Sn3SiGe3C (P3m1)

Sn3SiGe3C was derived from Sn3SiGe4 (P3m1; itself made from Ge by substitution) by replacing 25% of the Ge by C in an ordered pattern.

How was it computed?
PBEsol: plane-wave DFT (VASP), gave the structure

Computing times, on virtual CPUs of a shared server
Method | k-points | One run
PBEsol (VASP) | 11×11×3 | 3.1 min on 2 CPUs
SCAN (VASP) | 11×11×3 | 8.3 min on 1 CPU
One run is the wall time to compute the 8-atom cell from scratch, at fixed geometry with those k-points, plus any analysis of its bands, orbitals and charges, which differs between methods.

A machine-learned potential finds that this structure, once disturbed, distorts and gains at least 116 meV per atom. The density of states is a broadened average over interpolated bands, and can be 20% or more from the value at the Fermi level itself. The formation energy's elemental references include diamond-cubic C.

What does the calculation predict?
Property | PBEsol
Formation energy (eV/atom) | 0.527
Volume per atom (Å³) | 23.55
Density of states within 0.4 eV of E_F (states/eV per atom) | 0.28

It has no band gap in PBEsol. The machine-learned potential PET-OMat-S has no result, as its cell changes shape by over a third as it relaxes.

What is known of its stability?
In PBEsol it is unstable against its elements.

Where are the atoms?
data_Sn3SiGe3C
_symmetry_space_group_name_H-M 'P3m1'
_symmetry_Int_Tables_number 156
_cell_length_a 3.993
_cell_length_b 3.993
_cell_length_c 13.64
_cell_angle_alpha 90
_cell_angle_beta 90
_cell_angle_gamma 120
loop_
_atom_site_label
_atom_site_fract_x
_atom_site_fract_y
_atom_site_fract_z
Si1 0.3333 0.6667 0.1696
C1 0 0 0.3828
Ge1 0 0 0.9351
Ge2 0 0 0.1152
Ge3 0.3333 0.6667 0.3486
Sn1 0 0 0.5409
Sn2 0.6667 0.3333 0.6513
Sn3 0.6667 0.3333 0.8564